Computed properties of Co2CuAl2 (I4/mmm)

The starting structure is that of Al (Fm-3m), with 2/5 of the Al replaced by Co and 1/5 of the Al replaced by Cu in one ordered arrangement.

Method
We optimised the atoms and lattice with plane-wave PBEsol in VASP, keeping the symmetry. We then ran r2SCAN (VASP) on the result.

Computing times, on virtual CPUs of a shared server
Method | k-points | One run
PBEsol (VASP) | 13×13×13 | 3.3 min on 2 CPUs
r2SCAN (VASP) | 13×13×13 | 7.7 min on 4 CPUs
One run is the wall time to compute the 5-atom cell from scratch, at fixed geometry with those k-points, plus any analysis of its bands, orbitals and charges, which differs between methods.

The plasma energy is the unscreened one, from the bands' slopes on the Fermi surface, which was sampled on a fine grid of its own, and not on the k-mesh. It is not the plasmon's energy, which is shifted by transitions between bands. Among metals that have been measured, Drude fits to optical data mostly come within 10% of such values for simple and noble metals. They are up to about 40% lower for transition metals and their compounds, and lower still for strongly correlated ones. The mean over directions is a root mean square. Bulk Co2CuAl2 was computed with parallel spins. At its relaxed geometry under PBEsol, the lower of two antiparallel starts ends within 15 meV per magnetic atom, so the true order is left open.

Structure
The crystal is tetragonal (I4/mmm). Its primitive cell in POSCAR format:
Co2CuAl2
1.0
0 -2.8168 0
-2.8168 0 0
1.4084 -1.4084 -7.4578
Al Co Cu
2 2 1
Direct
0.3912 0.6088 0.2176
0.6088 0.3912 0.7824
0.7968 0.2032 0.4065
0.2032 0.7968 0.5935
0 0 0

Stability
At 0 K, PBEsol finds no imaginary vibration at the zone centre.

Properties
Formation energy (eV/atom): PBEsol gives −0.270
Spin moment per atom (μB): PBEsol gives 0.46, r2SCAN gives 0.54
Volume per atom (Å³): PBEsol gives 11.83
Drude plasma energy (mean over directions), in eV: PBEsol gives 4.79

It has no band gap in PBEsol, and the states at the Fermi level are mainly Co d. The machine-learned potential SevenNet-0 has no result, as it relaxes the parent to another structure. The force field EAM has no result, as it relaxes the parent to another structure.